Relaxed structures: NbRhCo2

In NbRhCo2, every Co atom was replaced by Ni or Ir. Each began in the structure of NbRhCo2, and the atoms and the lattice relaxed within its symmetry.

NbRhCo2 (P4/mmm), relaxed in SG4 (VASP):
{"group": "P4/mmm", "cell": {"a": 3.702, "c": 3.643}, "sites": [["Co", "2e", 0, 0.5, 0.5], ["Nb", "1a", 0, 0, 0], ["Rh", "1c", 0.5, 0.5, 0]]}

NbRhCo2 (P4/mmm), relaxed in rSCAN (VASP):
{"group": "P4/mmm", "cell": {"a": 3.715, "c": 3.664}, "sites": [["Co", "2e", 0, 0.5, 0.5], ["Nb", "1a", 0, 0, 0], ["Rh", "1c", 0.5, 0.5, 0]]}

NbRhCo2 (P4/mmm), relaxed in HSE06 (our DFT code):
{"group": "P4/mmm", "cell": {"a": 3.689, "c": 3.667}, "sites": [["Co", "2e", 0, 0.5, 0.5], ["Nb", "1a", 0, 0, 0], ["Rh", "1c", 0.5, 0.5, 0]]}

NbRhNi2 (P4/mmm), relaxed in rSCAN (VASP):
{"group": "P4/mmm", "cell": {"a": 3.691, "c": 3.779}, "sites": [["Nb", "1a", 0, 0, 0], ["Ni", "2e", 0, 0.5, 0.5], ["Rh", "1c", 0.5, 0.5, 0]]}

NbRhIr2 (P4/mmm), relaxed in SG4 (VASP):
{"group": "P4/mmm", "cell": {"a": 3.873, "c": 3.857}, "sites": [["Ir", "2e", 0, 0.5, 0.5], ["Nb", "1a", 0, 0, 0], ["Rh", "1c", 0.5, 0.5, 0]]}

NbRhIr2 (P4/mmm), relaxed in rSCAN (VASP):
{"group": "P4/mmm", "cell": {"a": 3.899, "c": 3.876}, "sites": [["Ir", "2e", 0, 0.5, 0.5], ["Nb", "1a", 0, 0, 0], ["Rh", "1c", 0.5, 0.5, 0]]}

NbRhIr2 (P4/mmm), held on the lattice of NbRhCo2, relaxed in r2SCAN (our DFT code):
{"group": "P4/mmm", "cell": {"a": 3.716, "c": 3.669}, "sites": [["Ir", "2e", 0, 0.5, 0.5], ["Nb", "1a", 0, 0, 0], ["Rh", "1c", 0.5, 0.5, 0]]}

NbRhIr2 (P4/mmm), held on the lattice of NbRhCo2, relaxed in PBEsol (our DFT code):
{"group": "P4/mmm", "cell": {"a": 3.703, "c": 3.645}, "sites": [["Ir", "2e", 0, 0.5, 0.5], ["Nb", "1a", 0, 0, 0], ["Rh", "1c", 0.5, 0.5, 0]]}

NbRhIr2 (P4/mmm), held on the lattice of NbRhCo2, relaxed in rSCAN (VASP):
{"group": "P4/mmm", "cell": {"a": 3.715, "c": 3.664}, "sites": [["Ir", "2e", 0, 0.5, 0.5], ["Nb", "1a", 0, 0, 0], ["Rh", "1c", 0.5, 0.5, 0]]}

NbRhIr2 (P4/mmm), held on the lattice of NbRhCo2, relaxed in HSE06 (our DFT code):
{"group": "P4/mmm", "cell": {"a": 3.689, "c": 3.668}, "sites": [["Ir", "2e", 0, 0.5, 0.5], ["Nb", "1a", 0, 0, 0], ["Rh", "1c", 0.5, 0.5, 0]]}
